Relaxed structures: SrCu3InS4

In SrCu3InS4, every S atom was replaced by O, Se or Te. Each began in the structure of SrCu3InS4, and the atoms and the lattice relaxed within its symmetry.

SrCu3InO4 (Ama2), unstable to distortion according to a learned potential, relaxed in PBEsol (VASP):
{"group": "Ama2", "cell": {"a": 8.965, "b": 9.173, "c": 5.797}, "sites": [["Cu", "4b", 0.25, 0.1085, 0.2658], ["Cu", "8c", 0.1149, 0.1925, 0.5959], ["In", "4b", 0.25, 0.3832, 0.0818], ["O", "4b", 0.25, 0.0739, 0.8004], ["O", "4b", 0.25, 0.4014, 0.7253], ["O", "8c", 0.0786, 0.2658, 0.261], ["Sr", "4a", 0, 0, 0.0086]]}

SrCu3InSe4 (Ama2), relaxed in PBEsol (VASP):
{"group": "Ama2", "cell": {"a": 10.943, "b": 10.793, "c": 6.813}, "sites": [["Cu", "4b", 0.25, 0.1261, 0.2969], ["Cu", "8c", 0.1335, 0.2201, 0.589], ["In", "4b", 0.25, 0.3658, 0.0906], ["Se", "4b", 0.25, 0.0751, 0.7822], ["Se", "4b", 0.25, 0.4113, 0.7206], ["Se", "8c", 0.0649, 0.2507, 0.2579], ["Sr", "4a", 0, 0, 0.0116]]}

SrCu3InTe4 (Ama2), relaxed in PBEsol (VASP):
{"group": "Ama2", "cell": {"a": 11.65, "b": 11.546, "c": 7.199}, "sites": [["Cu", "4b", 0.25, 0.1178, 0.3895], ["Cu", "8c", 0.1318, 0.2431, 0.5959], ["In", "4b", 0.25, 0.3586, 0.0746], ["Sr", "4a", 0, 0, 0.9762], ["Te", "4b", 0.25, 0.0764, 0.7613], ["Te", "4b", 0.25, 0.4242, 0.702], ["Te", "8c", 0.0706, 0.2392, 0.2501]]}

SrCu3InSe4 (Ama2), held on the lattice of SrCu3InS4, relaxed in r2SCAN (VASP):
{"group": "Ama2", "cell": {"a": 10.426, "b": 10.545, "c": 6.621}, "sites": [["Cu", "4b", 0.25, 0.1143, 0.304], ["Cu", "8c", 0.1307, 0.208, 0.5912], ["In", "4b", 0.25, 0.3581, 0.0833], ["Se", "4b", 0.25, 0.0648, 0.7881], ["Se", "4b", 0.25, 0.4039, 0.7133], ["Se", "8c", 0.0631, 0.2443, 0.2583], ["Sr", "4a", 0, 0, 0.008]]}

SrCu3InSe4 (Ama2), held on the lattice of SrCu3InS4, relaxed in PBEsol (VASP):
{"group": "Ama2", "cell": {"a": 10.382, "b": 10.395, "c": 6.534}, "sites": [["Cu", "4b", 0.25, 0.1143, 0.2989], ["Cu", "8c", 0.1307, 0.2041, 0.5934], ["In", "4b", 0.25, 0.3536, 0.0804], ["Se", "4b", 0.25, 0.0613, 0.7936], ["Se", "4b", 0.25, 0.4021, 0.7065], ["Se", "8c", 0.0606, 0.2421, 0.261], ["Sr", "4a", 0, 0, 0.0074]]}
